Relaxed structures: Na2Cu4S3

Biaxial strain was applied to Na2Cu4S3 in the (010) plane. Positive strain is tensile. The atoms and the rest of the lattice relaxed, so that the only stress is the imposed one.

Na2Cu4S3 (C2/m), -2.4% biaxial strain in the (010) plane, relaxed in r2SCAN:
{"group": "C2/m", "cell": {"a": 15.59, "b": 3.853, "c": 9.953, "beta": 107.92}, "sites": [["Cu", "4i", 0.0125, 0.5, 0.8804], ["Cu", "4i", 0.0246, 0.5, 0.6328], ["Cu", "4i", 0.0891, 0, 0.0876], ["Cu", "4i", 0.0921, 0, 0.5133], ["Na", "4i", 0.168, 0, 0.8422], ["Na", "4i", 0.1881, 0.5, 0.3444], ["S", "4i", 0.0291, 0, 0.2744], ["S", "4i", 0.1495, 0.5, 0.0439], ["S", "4i", 0.1678, 0.5, 0.6183]]}

Na2Cu4S3 (C2/m), -2.4% biaxial strain in the (010) plane, relaxed in PBEsol:
{"group": "C2/m", "cell": {"a": 15.589, "b": 3.816, "c": 9.869, "beta": 108.02}, "sites": [["Cu", "4i", 0.0137, 0.5, 0.881], ["Cu", "4i", 0.0237, 0.5, 0.633], ["Cu", "4i", 0.0879, 0, 0.086], ["Cu", "4i", 0.091, 0, 0.5123], ["Na", "4i", 0.1675, 0, 0.8416], ["Na", "4i", 0.1879, 0.5, 0.3445], ["S", "4i", 0.0278, 0, 0.2724], ["S", "4i", 0.1504, 0.5, 0.0456], ["S", "4i", 0.1661, 0.5, 0.6167]]}

Na2Cu4S3 (C2/m), -1.2% biaxial strain in the (010) plane, relaxed in r2SCAN:
{"group": "C2/m", "cell": {"a": 15.782, "b": 3.824, "c": 10.075, "beta": 107.92}, "sites": [["Cu", "4i", 0.0143, 0.5, 0.8815], ["Cu", "4i", 0.0248, 0.5, 0.6326], ["Cu", "4i", 0.0876, 0, 0.0871], ["Cu", "4i", 0.0908, 0, 0.5105], ["Na", "4i", 0.1684, 0, 0.8422], ["Na", "4i", 0.1879, 0.5, 0.3435], ["S", "4i", 0.0286, 0, 0.2733], ["S", "4i", 0.1494, 0.5, 0.0443], ["S", "4i", 0.1661, 0.5, 0.6161]]}

Na2Cu4S3 (C2/m), -1.2% biaxial strain in the (010) plane, relaxed in PBEsol:
{"group": "C2/m", "cell": {"a": 15.781, "b": 3.787, "c": 9.99, "beta": 108.02}, "sites": [["Cu", "4i", 0.0154, 0.5, 0.882], ["Cu", "4i", 0.024, 0.5, 0.633], ["Cu", "4i", 0.0865, 0, 0.0858], ["Cu", "4i", 0.0896, 0, 0.5095], ["Na", "4i", 0.1679, 0, 0.8415], ["Na", "4i", 0.1877, 0.5, 0.3436], ["S", "4i", 0.0273, 0, 0.2712], ["S", "4i", 0.1502, 0.5, 0.046], ["S", "4i", 0.1644, 0.5, 0.6144]]}

Na2Cu4S3 (C2/m), +1.2% biaxial strain in the (010) plane, relaxed in r2SCAN:
{"group": "C2/m", "cell": {"a": 16.165, "b": 3.771, "c": 10.32, "beta": 107.92}, "sites": [["Cu", "4i", 0.0172, 0.5, 0.883], ["Cu", "4i", 0.0255, 0.5, 0.6322], ["Cu", "4i", 0.0847, 0, 0.0867], ["Cu", "4i", 0.0883, 0, 0.5054], ["Na", "4i", 0.1693, 0, 0.8426], ["Na", "4i", 0.1875, 0.5, 0.3418], ["S", "4i", 0.0277, 0, 0.2714], ["S", "4i", 0.1486, 0.5, 0.0447], ["S", "4i", 0.163, 0.5, 0.6123]]}

Na2Cu4S3 (C2/m), +1.2% biaxial strain in the (010) plane, relaxed in PBEsol:
{"group": "C2/m", "cell": {"a": 16.164, "b": 3.73, "c": 10.233, "beta": 108.02}, "sites": [["Cu", "4i", 0.0184, 0.5, 0.8834], ["Cu", "4i", 0.0248, 0.5, 0.6329], ["Cu", "4i", 0.0836, 0, 0.0854], ["Cu", "4i", 0.0868, 0, 0.5045], ["Na", "4i", 0.1687, 0, 0.8417], ["Na", "4i", 0.1867, 0.5, 0.3417], ["S", "4i", 0.0262, 0, 0.2692], ["S", "4i", 0.1495, 0.5, 0.0467], ["S", "4i", 0.1613, 0.5, 0.6103]]}

Na2Cu4S3 (C2/m), +2.4% biaxial strain in the (010) plane, relaxed in r2SCAN:
{"group": "C2/m", "cell": {"a": 16.357, "b": 3.746, "c": 10.442, "beta": 107.92}, "sites": [["Cu", "4i", 0.0184, 0.5, 0.8835], ["Cu", "4i", 0.0257, 0.5, 0.632], ["Cu", "4i", 0.0833, 0, 0.0862], ["Cu", "4i", 0.087, 0, 0.5033], ["Na", "4i", 0.1697, 0, 0.8428], ["Na", "4i", 0.187, 0.5, 0.3409], ["S", "4i", 0.0273, 0, 0.2705], ["S", "4i", 0.1481, 0.5, 0.0447], ["S", "4i", 0.1615, 0.5, 0.6106]]}

Na2Cu4S3 (C2/m), +2.4% biaxial strain in the (010) plane, relaxed in PBEsol:
{"group": "C2/m", "cell": {"a": 16.356, "b": 3.707, "c": 10.354, "beta": 108.02}, "sites": [["Cu", "4i", 0.0195, 0.5, 0.8839], ["Cu", "4i", 0.0252, 0.5, 0.6328], ["Cu", "4i", 0.0823, 0, 0.0854], ["Cu", "4i", 0.0856, 0, 0.5022], ["Na", "4i", 0.1691, 0, 0.8419], ["Na", "4i", 0.1861, 0.5, 0.3408], ["S", "4i", 0.0257, 0, 0.2684], ["S", "4i", 0.1488, 0.5, 0.0468], ["S", "4i", 0.1598, 0.5, 0.6084]]}

Na2Cu4S3 (C2/m), +2.4% biaxial strain in the (010) plane, other dimensions held, relaxed in r2SCAN:
{"group": "C2/m", "cell": {"a": 16.357, "b": 3.797, "c": 10.442, "beta": 107.92}, "sites": [["Cu", "4i", 0.0172, 0.5, 0.8829], ["Cu", "4i", 0.025, 0.5, 0.6319], ["Cu", "4i", 0.0836, 0, 0.0866], ["Cu", "4i", 0.0871, 0, 0.5038], ["Na", "4i", 0.1691, 0, 0.8432], ["Na", "4i", 0.1868, 0.5, 0.3413], ["S", "4i", 0.027, 0, 0.2708], ["S", "4i", 0.1466, 0.5, 0.0451], ["S", "4i", 0.1603, 0.5, 0.6097]]}

Na2Cu4S3 (C2/m), +2.4% biaxial strain in the (010) plane, other dimensions held, relaxed in PBEsol:
{"group": "C2/m", "cell": {"a": 16.356, "b": 3.758, "c": 10.354, "beta": 108.02}, "sites": [["Cu", "4i", 0.0183, 0.5, 0.8831], ["Cu", "4i", 0.0242, 0.5, 0.6326], ["Cu", "4i", 0.0824, 0, 0.0854], ["Cu", "4i", 0.0855, 0, 0.5029], ["Na", "4i", 0.1686, 0, 0.8423], ["Na", "4i", 0.1857, 0.5, 0.3411], ["S", "4i", 0.0254, 0, 0.2686], ["S", "4i", 0.1472, 0.5, 0.047], ["S", "4i", 0.1584, 0.5, 0.6074]]}
